Relaxed structures: Pd6AlBBi

One point defect at a time was put into Pd6AlBBi: Pd vacancy (10-fold site); Pd vacancy (8-fold site); B interstitial. The perfect cell has 27 atoms. Its lattice was held, and the atoms relaxed.

Pd6AlBBi (P-6), relaxed in PBEsol (VASP):
{"group": "P-6", "cell": {"a": 7.004, "c": 3.107}, "sites": [["Al", "1e", "2/3", "1/3", 0], ["B", "1b", 0, 0, 0.5], ["Bi", "1c", "1/3", "2/3", 0], ["Pd", "3j", 0.0013, 0.229, 0], ["Pd", "3k", 0.4114, 0.3771, 0.5]]}

A neutral Pd vacancy (10-fold site) in Pd6AlBBi (P-6), 27-atom cell, relaxed in r2SCAN (VASP):
26
Lattice="7.0652 0 0 -3.5326 6.1187 0 0 0 9.3912" pbc="T T T"
Pd 6.254 1.306 0
Al 3.484 1.982 0
Bi 0.182 4.107 0
Pd -2.071 5.959 0
Pd 4.746 3.522 1.463
Pd 4.254 0.247 1.595
B 0.139 0.261 1.648
Pd 1.545 2.186 1.553
Pd 2.738 4.773 2.97
Al 3.539 2.06 3.121
Bi -0.024 4.067 3.117
Pd -0.812 1.413 3.227
Pd -1.912 6.116 3.228
Pd 4.245 0.187 4.696
Pd 1.662 2.419 4.696
Pd 4.638 3.635 4.696
B 3.454 5.925 4.696
Pd -0.812 1.413 6.164
Pd -1.912 6.116 6.163
Al 3.539 2.06 6.27
Bi -0.024 4.067 6.274
Pd 2.738 4.773 6.421
B 0.139 0.261 7.743
Pd 4.254 0.247 7.797
Pd 1.545 2.186 7.838
Pd 4.746 3.522 7.929

A neutral Pd vacancy (10-fold site) in Pd6AlBBi (P-6), 27-atom cell, relaxed in PBEsol (VASP):
26
Lattice="7.004 0 0 -3.502 6.0656 0 0 0 9.3224" pbc="T T T"
Pd 6.203 1.317 0
Al 3.446 1.984 0
Bi 0.21 4.075 0
Pd -2.022 5.928 0
Pd 4.717 3.535 1.448
B 0.125 0.232 1.629
Pd 4.24 0.236 1.577
Pd 1.508 2.165 1.559
Pd 2.702 4.717 2.934
Al 3.513 2.04 3.099
Bi -0.032 4.029 3.093
Pd -0.81 1.403 3.207
Pd -1.891 6.057 3.206
Pd 4.239 0.148 4.661
Pd 1.62 2.385 4.661
Pd 4.592 3.629 4.661
B 3.41 5.871 4.661
Pd -0.81 1.403 6.116
Pd -1.891 6.057 6.117
Al 3.513 2.04 6.223
Bi -0.032 4.029 6.229
Pd 2.702 4.717 6.388
B 0.125 0.232 7.693
Pd 4.24 0.236 7.745
Pd 1.508 2.165 7.763
Pd 4.717 3.535 7.874

A neutral Pd vacancy (8-fold site) in Pd6AlBBi (P-6), 27-atom cell, relaxed in r2SCAN (VASP):
26
Lattice="7.0652 0 0 -3.5326 6.1187 0 0 0 9.3912" pbc="T T T"
Al 3.431 2.058 0.048
Bi 0.059 4.033 0.034
Pd 1.631 0.031 0.084
Pd 4.24 0.268 1.565
Pd 4.726 3.529 1.565
B 3.505 6.091 1.565
Pd 1.631 0.031 3.046
Pd -0.791 1.38 3.144
Al 3.431 2.058 3.082
Bi 0.059 4.033 3.096
Pd 2.753 4.747 3.154
B 0.053 0.048 4.69
Pd 4.2 0.239 4.67
Pd 1.6 2.293 4.715
Pd 4.766 3.556 4.658
Pd 6.245 1.378 6.261
Al 3.564 2.061 6.261
Bi -0.004 4.082 6.261
Pd 2.735 4.723 6.261
Pd -1.941 6.094 6.261
B 0.053 0.048 7.832
Pd 1.6 2.293 7.807
Pd 4.2 0.239 7.851
Pd 4.766 3.556 7.864
Pd -0.791 1.38 9.378
Pd 2.753 4.747 9.368

A neutral Pd vacancy (8-fold site) in Pd6AlBBi (P-6), 27-atom cell, relaxed in PBEsol (VASP):
26
Lattice="7.004 0 0 -3.502 6.0656 0 0 0 9.3224" pbc="T T T"
Bi 0.058 3.992 0.033
Pd 1.623 0.03 0.091
Al 3.398 2.04 0.051
Pd 4.232 0.236 1.554
Pd 4.689 3.541 1.554
B 3.456 6.038 1.554
Pd 1.623 0.03 3.016
Pd -0.793 1.381 3.12
Al 3.398 2.04 3.057
Bi 0.058 3.992 3.074
Pd 2.718 4.702 3.137
Pd 4.187 0.215 4.635
Pd 4.731 3.563 4.62
B 0.059 0.05 4.654
Pd 1.556 2.253 4.688
Pd 6.185 1.373 6.215
Al 3.538 2.045 6.215
Bi 0 4.043 6.215
Pd 2.705 4.677 6.215
Pd -1.911 6.03 6.215
Pd 1.556 2.253 7.742
B 0.059 0.05 7.776
Pd 4.187 0.215 7.795
Pd 4.731 3.563 7.81
Pd -0.793 1.381 9.31
Pd 2.718 4.702 9.292

A neutral B interstitial in Pd6AlBBi (P-6), 27-atom cell, relaxed in r2SCAN (VASP):
28
Lattice="7.0652 0 0 -3.5326 6.1187 0 0 0 9.3912" pbc="T T T"
Bi -0.114 3.973 0.041
Pd 4.027 0.248 1.587
B 0.542 0.558 1.587
Pd 1.721 2.261 1.587
Pd 4.583 3.412 1.587
B 2.516 5.82 1.587
Bi -0.114 3.973 3.133
Pd 6.174 1.268 3.177
Al 3.487 1.985 3.319
Pd 2.625 4.59 3.289
Pd -1.965 6.048 3.297
Pd 4.194 0.107 4.752
Pd 1.476 2.262 4.75
Pd 4.728 3.501 4.776
B 3.455 6.035 4.792
Pd 6.191 1.303 6.283
Al 3.443 1.948 6.283
Bi -0.047 4.01 6.283
Pd 2.665 4.623 6.283
Pd -1.976 6.04 6.283
Pd 4.194 0.107 7.813
Pd 1.476 2.262 7.815
Pd 4.728 3.501 7.789
B 3.455 6.035 7.773
Al 3.487 1.985 9.246
Pd 2.625 4.59 9.276
Pd -1.965 6.048 9.268
Pd 6.174 1.268 9.389

A neutral B interstitial in Pd6AlBBi (P-6), 27-atom cell, relaxed in PBEsol (VASP):
28
Lattice="7.004 0 0 -3.502 6.0656 0 0 0 9.3224" pbc="T T T"
Bi -0.105 3.929 0.04
Pd 6.129 1.257 0.051
Pd 3.952 0.237 1.575
B 0.563 0.429 1.575
Pd 1.655 2.206 1.575
Pd 4.536 3.491 1.575
B 2.446 5.724 1.575
Pd 6.129 1.257 3.1
Bi -0.105 3.929 3.111
Al 3.456 1.992 3.277
Pd 2.602 4.54 3.297
Pd -1.928 5.98 3.312
Pd 4.197 0.115 4.697
Pd 1.429 2.233 4.712
Pd 4.707 3.477 4.752
B 3.411 6.014 4.757
Pd 6.136 1.318 6.237
Al 3.402 1.927 6.237
Bi -0.028 4.007 6.237
Pd 2.647 4.581 6.237
Pd -1.945 5.989 6.237
Pd 4.707 3.477 7.721
B 3.411 6.014 7.716
Pd 4.197 0.115 7.776
Pd 1.429 2.233 7.761
Al 3.456 1.992 9.196
Pd 2.602 4.54 9.176
Pd -1.928 5.98 9.161
